Relaxed structures: As4Se2S3

In As4Se2S3, every As atom was replaced by P or Sb. Each began in the structure of As4Se2S3, and the atoms and the lattice relaxed within its symmetry.

As4Se2S3 (C2/c), unstable to distortion according to a learned potential, relaxed in LDA (Quantum ESPRESSO):
{"group": "C2/c", "cell": {"a": 9.728, "b": 10.601, "c": 8.55, "beta": 109.39}, "sites": [["As", "8f", 0.1016, 0.0732, 0.6586], ["As", "8f", 0.1122, 0.4419, 0.9865], ["S", "4e", 0, 0.325, 0.75], ["S", "8f", 0.0849, 0.1338, 0.0724], ["Se", "8f", 0.1699, 0.3639, 0.3869]]}

P4Se2S3 (C2/c), unstable to distortion according to a learned potential, relaxed in rev-vdW-DF2 (VASP):
{"group": "C2/c", "cell": {"a": 9.573, "b": 10.942, "c": 8.391, "beta": 108.5}, "sites": [["P", "8f", 0.0987, 0.0682, 0.6474], ["P", "8f", 0.1013, 0.4496, 0.9806], ["S", "4e", 0, 0.3468, 0.75], ["S", "8f", 0.0796, 0.1219, 0.0755], ["Se", "8f", 0.1777, 0.3703, 0.4017]]}

Sb4Se2S3 (C2/c), unstable to distortion according to a learned potential, relaxed in rev-vdW-DF2 (VASP):
{"group": "C2/c", "cell": {"a": 10.673, "b": 11.314, "c": 9.419, "beta": 110.42}, "sites": [["S", "4e", 0, 0.3202, 0.75], ["S", "8f", 0.0836, 0.1362, 0.0721], ["Sb", "8f", 0.1057, 0.0754, 0.66], ["Sb", "8f", 0.118, 0.433, 0.9909], ["Se", "8f", 0.1725, 0.3669, 0.3927]]}

Sb4Se2S3 (C2/c), unstable to distortion according to a learned potential, relaxed in LDA (Quantum ESPRESSO):
{"group": "C2/c", "cell": {"a": 10.407, "b": 10.852, "c": 9.313, "beta": 110.6}, "sites": [["S", "4e", 0, 0.3158, 0.75], ["S", "8f", 0.0858, 0.1413, 0.0646], ["Sb", "8f", 0.1071, 0.0742, 0.665], ["Sb", "8f", 0.1204, 0.4329, 0.9912], ["Se", "8f", 0.1678, 0.3628, 0.3823]]}

P4Se2S3 (C2/c), held on the lattice of As4Se2S3, relaxed in r2SCAN+D3(BJ) (VASP):
{"group": "C2/c", "cell": {"a": 9.988, "b": 11.15, "c": 8.75, "beta": 109.18}, "sites": [["P", "8f", 0.0939, 0.4493, 0.976], ["P", "8f", 0.1034, 0.0654, 0.6354], ["S", "4e", 0, 0.3573, 0.75], ["S", "8f", 0.0737, 0.119, 0.0706], ["Se", "8f", 0.1843, 0.3792, 0.4144]]}

P4Se2S3 (C2/c), held on the lattice of As4Se2S3, relaxed in rev-vdW-DF2 (VASP):
{"group": "C2/c", "cell": {"a": 9.992, "b": 11.048, "c": 8.719, "beta": 109.67}, "sites": [["P", "8f", 0.0965, 0.4481, 0.9787], ["P", "8f", 0.103, 0.0678, 0.6393], ["S", "4e", 0, 0.3515, 0.75], ["S", "8f", 0.0768, 0.1208, 0.0727], ["Se", "8f", 0.1809, 0.3753, 0.4096]]}
